Monoclinic Ag3Zn from first principles

The starting structure is that of Ag (Fm-3m), with 1/4 of the Ag replaced by Zn in one ordered arrangement.

Method
Structure relaxed by LDA in the program Quantum ESPRESSO. Relaxed separately: the machine-learned potential PET-OMat-S.

Computing times, on virtual CPUs of a shared server
Method | k-points | One run
LDA (Quantum ESPRESSO) | 13×13×7 | 3.9 min on 8 CPUs
PET-OMat-S | n/a | under 1 s on 1 CPU
One run is the wall time to compute the 4-atom cell from scratch, at fixed geometry with those k-points, plus any analysis of its bands, orbitals and charges, which differs between methods.

The density of states is a broadened average over interpolated bands, and can be 20% or more from the value at the Fermi level itself. The Fermi velocity is from interpolated bands, which at times puts it 10 to 20% too low.

Structure
The crystal is monoclinic, C2/m (No. 12), with a = 9.265 Å, b = 2.846 Å, c = 4.786 Å, β = 102.9°. Its sites are Zn 2d (0, 1/2, 1/2); Ag 2a (0, 0, 0), 4i (0.242, 0, 0.743).

Properties
Property | LDA | PET-OMat-S
Formation energy (eV/atom) | −0.037 | −0.039
Volume per atom (Å³) | 15.38 | 17.09
Bulk modulus (GPa) | n/a | 88
Density of states at E_F (states/eV per atom) | 0.25 | n/a
Mean Fermi velocity (10⁵ m/s) | 11.9 | n/a

It has no band gap in LDA, and the states at the Fermi level are mainly Ag p and Ag d.

Stability
At 0 K, PET-OMat-S finds a vibration that is very soft or unstable.